Computed properties of Hf2Pt2S7Se (Cm)

This crystal was modelled from Sn2Pt2S7Se (Cm; itself made from SnS2 by substitution) by replacing Sn by Hf.

How was it computed?
Structure relaxed by PBE in the program GPAW. Also run on that structure: the hybrid HSE06@PBE (GPAW). Relaxed separately: the machine-learned potential PET-OMat-S.

Computing times, on virtual CPUs of a shared server
Method | k-points | One run
PBE (GPAW) | 4×4×4 | 3.1 min on 4 CPUs
rSCAN (VASP) | 4×4×4 | not given
HSE06@PBE (GPAW) | 3×3×3 | 6.2 min on 4 CPUs
PET-OMat-S | n/a | under 1 s on 1 CPU
One run is the wall time to compute the 12-atom cell from scratch, at fixed geometry with those k-points, plus any analysis of its bands, orbitals and charges, which differs between methods.

The HSE06@PBE k-mesh misses a band edge, which was reached by a step of 0.28 eV along the PBE bands. Spin-orbit coupling is left out of the properties listed below, though the crystal holds Pt. The formation energy's elemental references include the S8 molecule.

Where are the atoms?
{"space_group": "Cm (No. 8)", "abc_angstrom": [12.151, 7.363, 7.278], "angles": [90, 125.97, 90], "sites": [["S", "2a", 0.6243, 0, 0.8279], ["S", "4b", 0.3767, 0.2429, 0.3823], ["S", "2a", 0.6513, 0, 0.4108], ["S", "2a", 0.1047, 0, 0.374], ["S", "4b", 0.372, 0.2435, 0.8798], ["Se", "2a", 0.1157, 0, 0.8382], ["Hf", "2a", 0.4017, 0, 0.1721], ["Hf", "2a", 0.3568, 0, 0.6287], ["Pt", "4b", 0.1241, 0.2525, 0.612]]}

What is known of its stability?
At 0 K, PET-OMat-S finds no imaginary vibration at the zone centre.

What does the calculation predict?
Method | Band gap (eV) | Formation energy (eV/atom) | Volume per atom (Å³) | Bulk modulus (GPa)
PBE | 0.59 | −0.878 | 21.96 | n/a
HSE06@PBE | 1.24 | n/a | n/a | n/a
PET-OMat-S | n/a | −0.891 | 21.77 | 42

In PBE the gap is indirect; the valence edge is mainly S p and Se p.